Relaxed structures: Ti3Ni4

In Ti3Ni4, one Ti atom in 12 was replaced by La or Lu. All runs used one cell of 28 atoms, in which the atoms and the lattice relaxed.

La substituting for Ti in Ti3Ni4 (R-3), 1 in 12, relaxed in r2SCAN:
28
Lattice="-6.2516 -3.3449 3.8236 0.1226 -6.2926 -3.2345 5.6215 -3.1233 2.9861" pbc="T T T"
Ni -0.123 -6.358 -0.453
Ni 5.206 -9.52 0.075
Ni 1.539 -8.411 0.109
Ni 0.906 -3.737 0.135
Ti 2.215 -5.928 0.338
Ni -3.041 -6.775 0.611
Ti -1.549 -4.705 0.729
Ti -1 -8.402 0.781
Ti 1.432 -1.458 1.013
Ti 3.159 -9.939 1.182
Ni 3.891 -7.577 1.242
Ti -5.3 -7.777 1.57
Ni -0.785 -2.444 1.591
Ni 2.915 -3.575 1.761
Ni 0.486 -10.09 1.856
Ni -3.14 -9.009 1.879
Ni -4.726 -5.518 2.008
Ti 4.845 -5.297 1.976
Ni -0.613 -6.448 2.154
La -3.936 -3.128 2.397
Ti -1.962 -10.996 2.596
Ti 1.319 -7.9 2.559
Ti 0.732 -4.402 2.572
Ni 2.779 -5.854 2.864
Ti -2.85 -6.723 3.158
Ni -1.071 -8.747 3.358
Ni -1.577 -4.449 3.377
Ni -0.857 -6.519 4.58

La substituting for Ti in Ti3Ni4 (R-3), 1 in 12, relaxed in PBEsol:
28
Lattice="-6.2057 -3.3246 3.7938 0.123 -6.2643 -3.2158 5.587 -3.1103 2.9687" pbc="T T T"
Ni -0.119 -6.322 -0.452
Ni 5.177 -9.48 0.069
Ni 1.543 -8.37 0.104
Ni 0.901 -3.725 0.134
Ti 2.206 -5.9 0.335
Ni -3.021 -6.749 0.603
Ti -1.55 -4.678 0.73
Ti -0.982 -8.366 0.767
Ti 1.435 -1.445 0.994
Ti 3.138 -9.901 1.183
Ni 3.867 -7.549 1.241
Ti -5.264 -7.74 1.55
Ni -0.773 -2.429 1.577
Ni 0.487 -10.051 1.839
Ni 2.9 -3.562 1.752
Ni -3.112 -8.963 1.855
Ni -4.678 -5.482 1.995
Ti 4.821 -5.276 1.958
Ni -0.607 -6.415 2.126
La -3.904 -3.099 2.379
Ti 1.312 -7.852 2.542
Ti -1.947 -10.944 2.579
Ti 0.725 -4.389 2.56
Ni 2.762 -5.826 2.85
Ti -2.825 -6.694 3.139
Ni -1.052 -8.706 3.329
Ni -1.587 -4.422 3.346
Ni -0.833 -6.479 4.549

La substituting for Ti in Ti3Ni4 (R-3), 1 in 12, relaxed in HSE06:
28
Lattice="-6.2546 -3.3351 3.8486 0.148 -6.2826 -3.2216 5.6057 -3.1333 2.9586" pbc="T T T"
Ni -0.112 -6.355 -0.405
Ni 5.222 -9.513 0.084
Ni 1.531 -8.435 0.126
Ni 0.911 -3.718 0.13
Ti 2.206 -5.941 0.318
Ni -3.009 -6.764 0.636
Ti -1.538 -4.698 0.72
Ti -0.99 -8.401 0.795
Ti 1.412 -1.472 1.024
Ti 3.185 -9.901 1.183
Ni 3.897 -7.538 1.194
Ti -5.268 -7.737 1.595
Ni -0.795 -2.45 1.594
Ni 2.903 -3.576 1.754
Ni 0.5 -10.093 1.861
Ni -3.138 -9.016 1.888
Ni -4.692 -5.502 2.043
Ti 4.842 -5.297 1.957
Ni -0.626 -6.452 2.17
La -3.951 -3.114 2.397
Ti 0.727 -4.403 2.547
Ti -1.948 -10.987 2.592
Ti 1.315 -7.915 2.556
Ni 2.78 -5.853 2.846
Ti -2.839 -6.719 3.195
Ni -1.072 -8.765 3.375
Ni -1.601 -4.432 3.368
Ni -0.859 -6.51 4.601

Lu substituting for Ti in Ti3Ni4 (R-3), 1 in 12, relaxed in r2SCAN:
28
Lattice="-5.6417 -3.2429 3.4153 0.0497 -6.5109 -3.356 5.5863 -3.2685 3.2978" pbc="T T T"
Ni 0.014 -6.505 -0.805
Ni 1.804 -8.556 0.131
Ni -2.667 -6.995 0.244
Ni 0.931 -3.978 0.215
Ti 2.25 -6.119 0.544
Ti -0.742 -8.597 0.599
Ti -1.467 -4.759 0.6
Ti 3.309 -10.179 1.096
Ti -4.84 -7.673 1.136
Ti 1.512 -1.738 1.053
Ni 3.864 -7.742 1.427
Ni -0.814 -2.515 1.471
Ni -2.863 -9.25 1.555
Ni 0.009 -6.377 1.71
Ni 0.837 -10.263 1.815
Ni -3.81 -5.495 1.915
Ni 3.002 -3.745 1.868
Ti 4.904 -5.467 2.211
Lu -3.567 -2.876 2.239
Ti -1.437 -11.269 2.307
Ti 0.788 -4.305 2.746
Ti 1.452 -8.191 2.757
Ti -2.211 -6.965 2.798
Ni 2.711 -6.001 2.992
Ni -0.884 -9.102 3.216
Ni -1.658 -4.473 3.185
Ni 5.322 -3.387 3.416
Ni -0.238 -6.549 4.175

Lu substituting for Ti in Ti3Ni4 (R-3), 1 in 12, relaxed in PBEsol:
28
Lattice="-5.6218 -3.225 3.3975 0.0532 -6.4777 -3.3351 5.5644 -3.2533 3.2742" pbc="T T T"
Ni 0.01 -6.473 -0.795
Ni 1.803 -8.515 0.13
Ni -2.645 -6.957 0.247
Ni 0.927 -3.951 0.209
Ti 2.232 -6.09 0.541
Ti -0.732 -8.563 0.596
Ti -1.461 -4.731 0.599
Ti 1.508 -1.722 1.044
Ti 3.301 -10.132 1.09
Ti -4.819 -7.633 1.129
Ni 3.853 -7.701 1.415
Ni -2.852 -9.2 1.546
Ni -0.802 -2.502 1.464
Ni -0.014 -6.363 1.704
Ni 0.84 -10.211 1.808
Ni -3.793 -5.46 1.901
Ni 2.988 -3.727 1.856
Ti 4.895 -5.44 2.19
Lu -3.553 -2.857 2.223
Ti -1.434 -11.212 2.294
Ti 1.452 -8.138 2.741
Ti 0.782 -4.295 2.728
Ti -2.214 -6.937 2.785
Ni 2.717 -5.966 2.973
Ni -0.876 -9.049 3.192
Ni -1.659 -4.452 3.164
Ni 5.306 -3.367 3.387
Ni -0.251 -6.515 4.158

Lu substituting for Ti in Ti3Ni4 (R-3), 1 in 12, relaxed in HSE06:
28
Lattice="-5.6319 -3.2344 3.4134 0.063 -6.5246 -3.3614 5.5778 -3.2761 3.2824" pbc="T T T"
Ni 0.033 -6.507 -0.812
Ni 1.822 -8.579 0.106
Ni -2.69 -7.004 0.23
Ni 0.947 -3.989 0.21
Ti 2.272 -6.132 0.53
Ti -0.742 -8.589 0.594
Ti -1.455 -4.771 0.601
Ti 1.508 -1.765 1.044
Ti 3.317 -10.178 1.071
Ti -4.822 -7.67 1.134
Ni 3.849 -7.748 1.422
Ni -2.836 -9.255 1.546
Ni -0.815 -2.523 1.461
Ni 0.063 -6.334 1.706
Ni 0.832 -10.27 1.777
Ni -3.791 -5.508 1.917
Ni 2.999 -3.752 1.862
Ti 4.88 -5.496 2.202
Lu -3.57 -2.877 2.236
Ti -1.426 -11.28 2.3
Ti 1.455 -8.225 2.719
Ti 0.792 -4.275 2.726
Ti -2.17 -6.957 2.785
Ni 2.686 -6.02 2.972
Ni -0.876 -9.134 3.213
Ni -1.642 -4.438 3.185
Ni 5.304 -3.42 3.401
Ni -0.226 -6.554 4.158
